Computed properties of Au2InSn3 (P-4m2)

Au2InSn3 was derived from Au2InAl3 (P-4m2) by replacing Al by Sn.

How was it computed?
r2SCAN: meta-GGA DFT (our DFT code), gave the structure
HSE06: hybrid DFT (our DFT code), relaxed for itself

Computing times, on virtual CPUs of a shared AMD EPYC server
Method | k-points | One run
r2SCAN (our DFT code) | 9×9×7 | 76 s on 1 CPU
MS2 (GPAW) | 9×9×7 | not given
HSE06 (our DFT code) | 7×7×6 | 56 s on 6 CPUs
One run is the wall time to compute the 6-atom cell from scratch, at fixed geometry with those k-points, plus any analysis of its bands, orbitals and charges, which differs between methods.

The plasma energy is the unscreened one, from the bands' slopes on the Fermi surface, which was sampled on a fine grid of its own, and not on the k-mesh. It is not the plasmon's energy, which is shifted by transitions between bands. Among metals that have been measured, Drude fits to optical data mostly come within 10% of such values for simple and noble metals. They are up to about 40% lower for transition metals and their compounds, and lower still for strongly correlated ones. The mean over directions is a root mean square. Spin-orbit coupling can matter with Au: in tests on metals with 5d elements, it lowered the plasma energy by 5% typically and 17% at most. The resistivity is only the part that phonons cause in a perfect, ordered crystal, by the Boltzmann equation with harmonic phonons and no thermal expansion. In tests, half of 74 compounds measured 1.1 to 2 times r2SCAN's value, or 1.2 to 2.1 times PBEsol's, in part from their defects. A quarter measured more, carbides often several times as much, and a few about a third less than was computed. Spin-orbit coupling is left out, and can matter with Au: in tests with Ta, W, Re, Ir and Pt, leaving it out put the resistivity 4 to 36% low. The mean over directions is the inverse of the mean conductivity, and is near a polycrystal's value. HSE06 tends to make a metal's bands too wide and its moments too large, so a GGA is often nearer to measurement.

What does the calculation predict?
Property | Method and value
Formation energy (eV/atom) | r2SCAN gives −0.109, HSE06 gives −0.109
Volume per atom (Å³) | r2SCAN gives 24.82, HSE06 gives 24.87
Resistivity from phonons at 300 K (mean over directions), in μΩ cm | r2SCAN gives 21.2
Drude plasma energy (mean over directions), in eV | r2SCAN gives 6.00

It has no band gap in r2SCAN. It has none in HSE06 either.

What is known of its stability?
At 0 K, r2SCAN finds no imaginary vibration in a supercell of 108 atoms.

Where are the atoms?
The crystal is tetragonal (P-4m2). Its primitive cell in fractional coordinates:
a, b, c = 4.732, 4.732, 6.649 Å; α, β, γ = 90°, 90°, 90°
Sn 0.5 0.5 0
Sn 0.5 0.5 0.5
Sn 0 0 0.5
In 0 0 0
Au 0 0.5 0.2481
Au 0.5 0 0.7519